Crystal record: Al4P2BiSb (Pmm2)

Al4P2BiSb was derived from In4P2AsSb (Pmm2; itself made from In2PAs by substitution) by replacing In by Al, then replacing As by Bi.

How was it computed?
PBEsol: plane-wave DFT (VASP), gave the structure
HSE06@PBE: hybrid DFT (GPAW), at the PBEsol geometry
PET-OMAD-S: machine-learned potential, relaxed for itself
MS2: meta-GGA DFT (GPAW), at the PBEsol geometry

Computing times, on virtual CPUs of a shared server
Method | k-points | One run
PBEsol (VASP) | 9×5×7 | not given
MS2 (GPAW) | 9×5×7 | 4.3 min on 8 CPUs
HSE06@PBE (GPAW) | 5×3×4 | 5.3 min on 2 CPUs
PET-OMAD-S | n/a | under 1 s on 1 CPU
One run is the wall time to compute the 8-atom cell from scratch, at fixed geometry with those k-points, plus any analysis of its bands, orbitals and charges, which differs between methods.

The HSE06@PBE k-mesh misses a band edge, which was reached by a step of 0.26 eV along the PBEsol bands. Spin-orbit coupling is left out of the properties listed below, though the crystal holds Bi. The formation energy's elemental references include orthorhombic P.

What does the calculation predict?
Property | Method and value
Band gap (eV) | PBEsol gives 0.13, HSE06@PBE gives 0.77, MS2 gives 0.46
Formation energy (eV/atom) | PBEsol gives −0.202, PET-OMAD-S gives −0.209
Volume per atom (Å³) | PBEsol gives 25.04, PET-OMAD-S gives 24.94
Bulk modulus (GPa) | PET-OMAD-S gives 62
Highest TO phonon at Γ (cm⁻¹) | PBEsol gives 378, PET-OMAD-S gives 382

What is known of its stability?
At 0 K, PBEsol finds no imaginary vibration at the zone centre.

Where are the atoms?
The crystal is orthorhombic (Pmm2). Its primitive cell in fractional coordinates:
a, b, c = 4.128, 8.258, 5.876 Å; α, β, γ = 90°, 90°, 90°
P 0 0.7472 0.5
P 0 0.2528 0.5
Bi 0.5 0 0.9994
Al 0 0 0.2877
Al 0.5 0.7454 0.7183
Al 0 0.5 0.2758
Al 0.5 0.2546 0.7183
Sb 0.5 0.5 0.0005